Relaxed structures: CuAl5

A uniaxial stress strained CuAl5 along [0001]. Positive strain is tensile. The atoms and the rest of the lattice relaxed, so that the only stress is the imposed one.

CuAl5 (P-3m1), relaxed in optB86b-vdW (VASP):
{"group": "P-3m1", "cell": {"a": 2.824, "c": 27.044}, "sites": [["Al", "2d", "1/3", "2/3", 0.0442], ["Al", "2d", "1/3", "2/3", 0.2179], ["Al", "2d", "1/3", "2/3", 0.3683], ["Al", "2d", "1/3", "2/3", 0.5436], ["Al", "2d", "1/3", "2/3", 0.8689], ["Cu", "2d", "1/3", "2/3", 0.707]]}

CuAl5 (P-3m1), -1.5% uniaxial strain along [0001], relaxed in PBEsol (our DFT code):
{"group": "P-3m1", "cell": {"a": 2.822, "c": 26.457}, "sites": [["Al", "2d", "1/3", "2/3", 0.0441], ["Al", "2d", "1/3", "2/3", 0.2185], ["Al", "2d", "1/3", "2/3", 0.3684], ["Al", "2d", "1/3", "2/3", 0.5436], ["Al", "2d", "1/3", "2/3", 0.8687], ["Cu", "2d", "1/3", "2/3", 0.7067]]}

CuAl5 (P-3m1), -1.5% uniaxial strain along [0001], relaxed in optB86b-vdW (VASP):
{"group": "P-3m1", "cell": {"a": 2.837, "c": 26.647}, "sites": [["Al", "2d", "1/3", "2/3", 0.0441], ["Al", "2d", "1/3", "2/3", 0.2181], ["Al", "2d", "1/3", "2/3", 0.3685], ["Al", "2d", "1/3", "2/3", 0.5435], ["Al", "2d", "1/3", "2/3", 0.8689], ["Cu", "2d", "1/3", "2/3", 0.7068]]}

CuAl5 (P-3m1), -1.5% uniaxial strain along [0001], relaxed in r2SCAN (our DFT code):
{"group": "P-3m1", "cell": {"a": 2.807, "c": 26.404}, "sites": [["Al", "2d", "1/3", "2/3", 0.0438], ["Al", "2d", "1/3", "2/3", 0.2175], ["Al", "2d", "1/3", "2/3", 0.369], ["Al", "2d", "1/3", "2/3", 0.5435], ["Al", "2d", "1/3", "2/3", 0.8694], ["Cu", "2d", "1/3", "2/3", 0.7068]]}

CuAl5 (P-3m1), -3% uniaxial strain along [0001], relaxed in PBEsol (our DFT code):
{"group": "P-3m1", "cell": {"a": 2.848, "c": 26.054}, "sites": [["Al", "2d", "1/3", "2/3", 0.044], ["Al", "2d", "1/3", "2/3", 0.219], ["Al", "2d", "1/3", "2/3", 0.3691], ["Al", "2d", "1/3", "2/3", 0.5436], ["Al", "2d", "1/3", "2/3", 0.8686], ["Cu", "2d", "1/3", "2/3", 0.7061]]}

CuAl5 (P-3m1), -3% uniaxial strain along [0001], relaxed in optB86b-vdW (VASP):
{"group": "P-3m1", "cell": {"a": 2.864, "c": 26.241}, "sites": [["Al", "2d", "1/3", "2/3", 0.0441], ["Al", "2d", "1/3", "2/3", 0.2188], ["Al", "2d", "1/3", "2/3", 0.3694], ["Al", "2d", "1/3", "2/3", 0.5435], ["Al", "2d", "1/3", "2/3", 0.8687], ["Cu", "2d", "1/3", "2/3", 0.706]]}

CuAl5 (P-3m1), -3% uniaxial strain along [0001], relaxed in r2SCAN (our DFT code):
{"group": "P-3m1", "cell": {"a": 2.832, "c": 26.002}, "sites": [["Al", "2d", "1/3", "2/3", 0.0437], ["Al", "2d", "1/3", "2/3", 0.218], ["Al", "2d", "1/3", "2/3", 0.3697], ["Al", "2d", "1/3", "2/3", 0.5433], ["Al", "2d", "1/3", "2/3", 0.8693], ["Cu", "2d", "1/3", "2/3", 0.7063]]}

CuAl5 (P-3m1), -4.5% uniaxial strain along [0001], relaxed in PBEsol (our DFT code):
{"group": "P-3m1", "cell": {"a": 2.875, "c": 25.652}, "sites": [["Al", "2d", "1/3", "2/3", 0.044], ["Al", "2d", "1/3", "2/3", 0.2193], ["Al", "2d", "1/3", "2/3", 0.3691], ["Al", "2d", "1/3", "2/3", 0.5438], ["Al", "2d", "1/3", "2/3", 0.8683], ["Cu", "2d", "1/3", "2/3", 0.7059]]}

CuAl5 (P-3m1), -4.5% uniaxial strain along [0001], relaxed in optB86b-vdW (VASP):
{"group": "P-3m1", "cell": {"a": 2.893, "c": 25.836}, "sites": [["Al", "2d", "1/3", "2/3", 0.044], ["Al", "2d", "1/3", "2/3", 0.2191], ["Al", "2d", "1/3", "2/3", 0.3694], ["Al", "2d", "1/3", "2/3", 0.5437], ["Al", "2d", "1/3", "2/3", 0.8684], ["Cu", "2d", "1/3", "2/3", 0.7058]]}

CuAl5 (P-3m1), -4.5% uniaxial strain along [0001], relaxed in r2SCAN (our DFT code):
{"group": "P-3m1", "cell": {"a": 2.853, "c": 25.6}, "sites": [["Al", "2d", "1/3", "2/3", 0.0438], ["Al", "2d", "1/3", "2/3", 0.218], ["Al", "2d", "1/3", "2/3", 0.3694], ["Al", "2d", "1/3", "2/3", 0.5436], ["Al", "2d", "1/3", "2/3", 0.8691], ["Cu", "2d", "1/3", "2/3", 0.7065]]}

CuAl5 (P-3m1), -4.5% uniaxial strain along [0001], other dimensions held, relaxed in PBEsol (our DFT code):
{"group": "P-3m1", "cell": {"a": 2.809, "c": 25.652}, "sites": [["Al", "2d", "1/3", "2/3", 0.0438], ["Al", "2d", "1/3", "2/3", 0.2183], ["Al", "2d", "1/3", "2/3", 0.3694], ["Al", "2d", "1/3", "2/3", 0.5435], ["Al", "2d", "1/3", "2/3", 0.869], ["Cu", "2d", "1/3", "2/3", 0.7063]]}

CuAl5 (P-3m1), -4.5% uniaxial strain along [0001], other dimensions held, relaxed in optB86b-vdW (VASP):
{"group": "P-3m1", "cell": {"a": 2.823, "c": 25.836}, "sites": [["Al", "2d", "1/3", "2/3", 0.0438], ["Al", "2d", "1/3", "2/3", 0.2181], ["Al", "2d", "1/3", "2/3", 0.3697], ["Al", "2d", "1/3", "2/3", 0.5434], ["Al", "2d", "1/3", "2/3", 0.8692], ["Cu", "2d", "1/3", "2/3", 0.7062]]}

CuAl5 (P-3m1), -4.5% uniaxial strain along [0001], other dimensions held, relaxed in r2SCAN (our DFT code):
{"group": "P-3m1", "cell": {"a": 2.796, "c": 25.6}, "sites": [["Al", "2d", "1/3", "2/3", 0.0435], ["Al", "2d", "1/3", "2/3", 0.2173], ["Al", "2d", "1/3", "2/3", 0.3698], ["Al", "2d", "1/3", "2/3", 0.5433], ["Al", "2d", "1/3", "2/3", 0.8696], ["Cu", "2d", "1/3", "2/3", 0.7066]]}
